Relaxed structures: Sc2ZnAl3

In Sc2ZnAl3, one Zn atom in 6 was replaced by Cu or Sn. All runs used one cell of 36 atoms, in which the atoms and the lattice relaxed.

Sc2ZnAl3 (P63/mmc), relaxed in PBEsol:
{"group": "P6_3/mmc", "cell": {"a": 5.323, "c": 8.47}, "sites": [["Al", "6h", 0.1702, 0.3404, 0.75], ["Sc", "4f", "1/3", "2/3", 0.0699], ["Zn", "2a", 0, 0, 0]]}

Sc2ZnAl3 (P63/mmc), relaxed in r2SCAN+D3(BJ):
{"group": "P6_3/mmc", "cell": {"a": 5.312, "c": 8.474}, "sites": [["Al", "6h", 0.1701, 0.3402, 0.25], ["Sc", "4f", "1/3", "2/3", 0.5695], ["Zn", "2a", 0, 0, 0]]}

Sc2ZnAl3 (P63/mmc), relaxed in HSE06:
{"group": "P6_3/mmc", "cell": {"a": 5.36, "c": 8.595}, "sites": [["Al", "6h", 0.1704, 0.3409, 0.75], ["Sc", "4f", "1/3", "2/3", 0.07], ["Zn", "2a", 0, 0, 0]]}

Cu substituting for Zn in Sc2ZnAl3 (P63/mmc), 1 in 6, relaxed in r2SCAN:
{"group": "P-31m", "cell": {"a": 9.258, "c": 8.479}, "sites": [["Al", "6k", 0, 0.1685, 0.2437], ["Al", "12l", 0.1632, 0.4959, 0.2501], ["Cu", "1a", 0, 0, 0], ["Sc", "6k", 0, 0.333, 0.5688], ["Sc", "6k", 0, 0.3344, 0.931], ["Zn", "1b", 0, 0, 0.5], ["Zn", "2c", "1/3", "2/3", 0], ["Zn", "2d", "1/3", "2/3", 0.5]]}

Cu substituting for Zn in Sc2ZnAl3 (P63/mmc), 1 in 6, relaxed in PBEsol:
{"group": "P-31m", "cell": {"a": 9.224, "c": 8.415}, "sites": [["Al", "6k", 0, 0.1687, 0.2434], ["Al", "12l", 0.163, 0.4958, 0.2502], ["Cu", "1a", 0, 0, 0], ["Sc", "6k", 0, 0.3329, 0.5691], ["Sc", "6k", 0, 0.3344, 0.9307], ["Zn", "1b", 0, 0, 0.5], ["Zn", "2c", "1/3", "2/3", 0], ["Zn", "2d", "1/3", "2/3", 0.5]]}

Cu substituting for Zn in Sc2ZnAl3 (P63/mmc), 1 in 6, relaxed in r2SCAN+D3(BJ):
{"group": "P-31m", "cell": {"a": 9.203, "c": 8.422}, "sites": [["Al", "6k", 0, 0.1686, 0.2438], ["Al", "12l", 0.1631, 0.4959, 0.2502], ["Cu", "1a", 0, 0, 0], ["Sc", "6k", 0, 0.333, 0.5687], ["Sc", "6k", 0, 0.3343, 0.931], ["Zn", "1b", 0, 0, 0.5], ["Zn", "2c", "1/3", "2/3", 0], ["Zn", "2d", "1/3", "2/3", 0.5]]}

Cu substituting for Zn in Sc2ZnAl3 (P63/mmc), 1 in 6, relaxed in HSE06:
{"group": "P-31m", "cell": {"a": 9.291, "c": 8.531}, "sites": [["Al", "6k", 0, 0.1689, 0.2435], ["Al", "12l", 0.1628, 0.4954, 0.2501], ["Cu", "1a", 0, 0, 0], ["Sc", "6k", 0, 0.3333, 0.569], ["Sc", "6k", 0, 0.3348, 0.9307], ["Zn", "1b", 0, 0, 0.5], ["Zn", "2c", "1/3", "2/3", 0], ["Zn", "2d", "1/3", "2/3", 0.5]]}

Sn substituting for Zn in Sc2ZnAl3 (P63/mmc), 1 in 6, relaxed in r2SCAN:
{"group": "P-31m", "cell": {"a": 9.269, "c": 8.64}, "sites": [["Al", "6k", 0, 0.1743, 0.2651], ["Al", "12l", 0.1635, 0.4977, 0.2493], ["Sc", "6k", 0, 0.3338, 0.9302], ["Sc", "6k", 0, 0.3354, 0.5705], ["Sn", "1a", 0, 0, 0], ["Zn", "1b", 0, 0, 0.5], ["Zn", "2c", "1/3", "2/3", 0], ["Zn", "2d", "1/3", "2/3", 0.5]]}

Sn substituting for Zn in Sc2ZnAl3 (P63/mmc), 1 in 6, relaxed in PBEsol:
{"group": "P-31m", "cell": {"a": 9.235, "c": 8.575}, "sites": [["Al", "6k", 0, 0.1746, 0.2657], ["Al", "12l", 0.1634, 0.4978, 0.2493], ["Sc", "6k", 0, 0.3338, 0.9299], ["Sc", "6k", 0, 0.3356, 0.5709], ["Sn", "1a", 0, 0, 0], ["Zn", "1b", 0, 0, 0.5], ["Zn", "2c", "1/3", "2/3", 0], ["Zn", "2d", "1/3", "2/3", 0.5]]}

Sn substituting for Zn in Sc2ZnAl3 (P63/mmc), 1 in 6, relaxed in r2SCAN+D3(BJ):
{"group": "P-31m", "cell": {"a": 9.215, "c": 8.58}, "sites": [["Al", "6k", 0, 0.1743, 0.265], ["Al", "12l", 0.1635, 0.4977, 0.2493], ["Sc", "6k", 0, 0.3338, 0.9303], ["Sc", "6k", 0, 0.3355, 0.5704], ["Sn", "1a", 0, 0, 0], ["Zn", "1b", 0, 0, 0.5], ["Zn", "2c", "1/3", "2/3", 0], ["Zn", "2d", "1/3", "2/3", 0.5]]}

Sn substituting for Zn in Sc2ZnAl3 (P63/mmc), 1 in 6, relaxed in HSE06:
{"group": "P-31m", "cell": {"a": 9.289, "c": 8.705}, "sites": [["Al", "6k", 0, 0.1742, 0.2647], ["Al", "12l", 0.1631, 0.4973, 0.2491], ["Sc", "6k", 0, 0.3334, 0.9297], ["Sc", "6k", 0, 0.335, 0.571], ["Sn", "1a", 0, 0, 0], ["Zn", "1b", 0, 0, 0.5], ["Zn", "2c", "1/3", "2/3", 0], ["Zn", "2d", "1/3", "2/3", 0.5]]}
